Relaxed structures: Hf2TiSe4Te2

One point defect at a time was put into a sheet of Hf2TiSe4Te2: Se vacancy (site 2 of 4); Te vacancy (next to 1 Hf and 2 Ti); Hf vacancy (next to 3 Se and 3 Te). The perfect cell has 27 atoms. Its lattice was held, and the atoms relaxed.

A sheet of Hf2TiSe4Te2, relaxed in r2SCAN:
27
Lattice="2.1362 -11.134 0 8.5887 7.4198 0 0 0 16.4219" pbc="T T F"
Te 6.374 -4.549 6.517
Te 5.662 -0.838 6.517
Te 4.95 2.874 6.517
Te 9.386 -2.047 6.575
Te 8.674 1.664 6.575
Te 7.962 5.376 6.575
Se 3.53 -7.019 6.872
Se 2.818 -3.307 6.872
Se 2.106 0.404 6.872
Hf 4.928 -8.674 8.421
Ti 1.479 -7.412 8.368
Hf 4.216 -4.963 8.421
Ti 0.767 -3.701 8.368
Hf 7.172 -2.472 8.375
Hf 3.504 -1.252 8.421
Ti 0.054 0.01 8.368
Hf 6.46 1.239 8.375
Hf 5.748 4.951 8.375
Se 2.755 -9.091 9.845
Se 2.043 -5.38 9.845
Se 8.656 -4.111 9.809
Se 1.331 -1.669 9.845
Se 7.944 -0.4 9.809
Se 7.232 3.312 9.809
Se 5.739 -6.595 9.907
Se 5.027 -2.883 9.907
Se 4.315 0.828 9.907

A sheet of Hf2TiSe4Te2, relaxed in PBEsol:
27
Lattice="2.08 -10.8411 0 8.3882 7.2294 0 0 0 16.4219" pbc="T T F"
Te 6.244 -4.422 6.497
Te 5.55 -0.808 6.497
Te 4.857 2.805 6.497
Te 9.153 -1.991 6.55
Te 8.459 1.623 6.55
Te 7.766 5.237 6.55
Se 3.44 -6.833 6.812
Se 2.747 -3.22 6.812
Se 2.054 0.394 6.812
Hf 4.796 -8.447 8.405
Ti 1.439 -7.217 8.361
Hf 4.103 -4.833 8.405
Ti 0.745 -3.604 8.361
Hf 6.997 -2.404 8.405
Hf 3.41 -1.219 8.405
Ti 0.052 0.01 8.361
Hf 6.304 1.209 8.405
Hf 5.611 4.823 8.405
Se 2.683 -8.852 9.867
Se 5.587 -6.421 9.934
Se 1.99 -5.238 9.867
Se 8.467 -3.996 9.857
Se 4.894 -2.808 9.934
Se 1.296 -1.625 9.867
Se 7.773 -0.382 9.857
Se 4.201 0.806 9.934
Se 7.08 3.232 9.857

A neutral Se vacancy (site 2 of 4) in a sheet of Hf2TiSe4Te2, 27-atom cell, relaxed in r2SCAN:
26
Lattice="2.1362 -11.134 0 8.5887 7.4198 0 0 0 16.4219" pbc="T T F"
Te 6.376 -4.549 6.465
Te 5.569 -0.824 6.536
Te 4.869 2.827 6.536
Te 9.472 -2.074 6.576
Te 8.675 1.664 6.551
Te 8.032 5.433 6.576
Se 3.568 -7.072 6.867
Se 2.833 -3.244 6.867
Hf 4.167 -4.972 8.326
Hf 7.201 -2.464 8.26
Hf 5.778 4.955 8.26
Ti 1.454 -7.38 8.357
Ti 0.755 -3.74 8.357
Hf 6.491 1.245 8.373
Ti 10.459 -3.765 8.519
Hf 5.028 -8.42 8.596
Hf 3.691 -1.451 8.596
Se 2.818 -9.167 9.744
Se 1.362 -1.575 9.744
Se 7.935 -0.415 9.804
Se 4.253 0.816 9.838
Se 7.218 3.323 9.804
Se 2.063 -5.376 9.863
Se 8.503 -4.141 9.896
Se 5.775 -6.471 9.971
Se 5.107 -2.985 9.971

A neutral Se vacancy (site 2 of 4) in a sheet of Hf2TiSe4Te2, 27-atom cell, relaxed in PBEsol:
26
Lattice="2.08 -10.8411 0 8.3882 7.2294 0 0 0 16.4219" pbc="T T F"
Te 6.234 -4.424 6.424
Te 5.44 -0.798 6.506
Te 8.467 1.625 6.538
Te 4.759 2.754 6.506
Te 9.252 -2.023 6.552
Te 7.847 5.304 6.552
Se 3.473 -6.907 6.814
Se 2.75 -3.139 6.814
Hf 4.062 -4.841 8.295
Hf 7.02 -2.399 8.272
Hf 5.634 4.826 8.272
Ti 1.42 -7.204 8.359
Ti 0.733 -3.623 8.359
Hf 6.339 1.216 8.381
Ti 10.229 -3.657 8.522
Hf 4.898 -8.22 8.574
Hf 3.588 -1.392 8.574
Se 2.73 -8.917 9.802
Se 1.316 -1.547 9.802
Se 7.763 -0.403 9.843
Se 7.063 3.247 9.843
Se 2.008 -5.235 9.869
Se 8.313 -4.025 9.929
Se 4.163 0.799 9.891
Se 5.629 -6.294 9.981
Se 4.98 -2.911 9.981

A neutral Te vacancy (next to 1 Hf and 2 Ti) in a sheet of Hf2TiSe4Te2, 27-atom cell, relaxed in r2SCAN:
26
Lattice="2.1362 -11.134 0 8.5887 7.4198 0 0 0 16.4219" pbc="T T F"
Te 6.366 -4.551 6.496
Te 5.727 -0.764 6.535
Te 5.038 2.829 6.535
Te 9.392 -1.996 6.573
Te 7.986 5.33 6.573
Se 2.117 0.406 6.811
Se 3.468 -7.058 6.865
Se 2.746 -3.294 6.865
Hf 4.928 -8.666 8.332
Hf 3.507 -1.259 8.332
Ti 0.07 0.013 8.31
Hf 7.881 -6.158 8.359
Hf 4.187 -4.969 8.392
Hf 7.179 -2.496 8.359
Ti 1.634 -7.715 8.527
Ti 0.799 -3.362 8.527
Hf 6.223 1.194 8.549
Se 1.915 -5.404 9.642
Se 7.96 -0.363 9.742
Se 7.26 3.283 9.742
Se 8.656 -4.111 9.809
Se 5.72 -6.594 9.867
Se 5.01 -2.891 9.867
Se 2.893 -9.182 9.968
Se 1.425 -1.534 9.968
Se 4.215 0.809 9.994

A neutral Te vacancy (next to 1 Hf and 2 Ti) in a sheet of Hf2TiSe4Te2, 27-atom cell, relaxed in PBEsol:
26
Lattice="2.08 -10.8411 0 8.3882 7.2294 0 0 0 16.4219" pbc="T T F"
Te 6.222 -4.426 6.478
Te 5.598 -0.744 6.497
Te 4.925 2.764 6.497
Te 9.173 -1.932 6.559
Te 7.806 5.19 6.559
Se 3.357 -6.862 6.82
Se 2.659 -3.224 6.82
Se 2.057 0.395 6.757
Hf 4.811 -8.437 8.309
Hf 3.426 -1.223 8.309
Ti 0.067 0.013 8.298
Hf 7.693 -6.001 8.373
Hf 4.09 -4.835 8.379
Hf 7.006 -2.419 8.373
Ti 1.587 -7.474 8.532
Ti 0.789 -3.31 8.532
Hf 6.082 1.167 8.534
Se 1.889 -5.258 9.729
Se 8.464 -3.996 9.849
Se 7.78 -0.344 9.794
Se 7.1 3.198 9.794
Se 5.579 -6.424 9.899
Se 4.885 -2.809 9.899
Se 2.801 -8.943 9.972
Se 1.372 -1.496 9.972
Se 4.098 0.786 10.003

A neutral Hf vacancy (next to 3 Se and 3 Te) in a sheet of Hf2TiSe4Te2, 27-atom cell, relaxed in r2SCAN:
26
Lattice="2.1362 -11.134 0 8.5887 7.4198 0 0 0 16.4219" pbc="T T F"
Te 5.634 -1.507 6.329
Te 4.676 3.485 6.329
Te 6.26 -4.571 6.408
Te 9.38 -2.029 6.638
Te 9.065 1.739 6.626
Te 7.962 5.357 6.638
Se 2.093 0.402 6.786
Se 3.43 -6.954 6.851
Se 2.749 -3.404 6.851
Hf 3.526 -1.197 8.365
Ti 0.066 0.013 8.395
Hf 2.833 2.417 8.365
Hf 4.15 -4.976 8.5
Hf 7.227 -2.397 8.53
Ti 10.001 -0.036 8.546
Ti 9.277 3.735 8.546
Hf 5.827 4.902 8.53
Se 4.43 0.85 9.573
Se 7.92 -0.332 9.764
Se 7.235 3.239 9.764
Se 2.831 -9.121 9.854
Se 5.713 -6.611 9.9
Se 8.696 -4.104 9.866
Se 4.997 -2.878 9.9
Se 1.391 -1.613 9.854
Se 2.047 -5.379 9.972

A neutral Hf vacancy (next to 3 Se and 3 Te) in a sheet of Hf2TiSe4Te2, 27-atom cell, relaxed in PBEsol:
26
Lattice="2.08 -10.8411 0 8.3882 7.2294 0 0 0 16.4219" pbc="T T F"
Te 5.559 -1.397 6.335
Te 4.647 3.355 6.335
Te 6.161 -4.438 6.396
Te 9.146 -1.975 6.613
Te 8.632 1.656 6.606
Te 7.766 5.219 6.613
Se 3.33 -6.795 6.817
Se 2.659 -3.296 6.817
Se 2.028 0.389 6.761
Hf 4.058 -4.842 8.435
Hf 3.463 -1.167 8.352
Ti 0.077 0.015 8.423
Hf 2.785 2.366 8.352
Ti 9.767 -0.012 8.516
Ti 9.069 3.626 8.516
Hf 7.052 -2.34 8.558
Hf 5.685 4.784 8.558
Se 4.368 0.838 9.606
Se 7.721 -0.29 9.795
Se 7.066 3.127 9.795
Se 2.753 -8.868 9.871
Se 5.559 -6.433 9.929
Se 8.517 -3.986 9.928
Se 4.864 -2.808 9.929
Se 1.355 -1.584 9.871
Se 2 -5.236 9.952
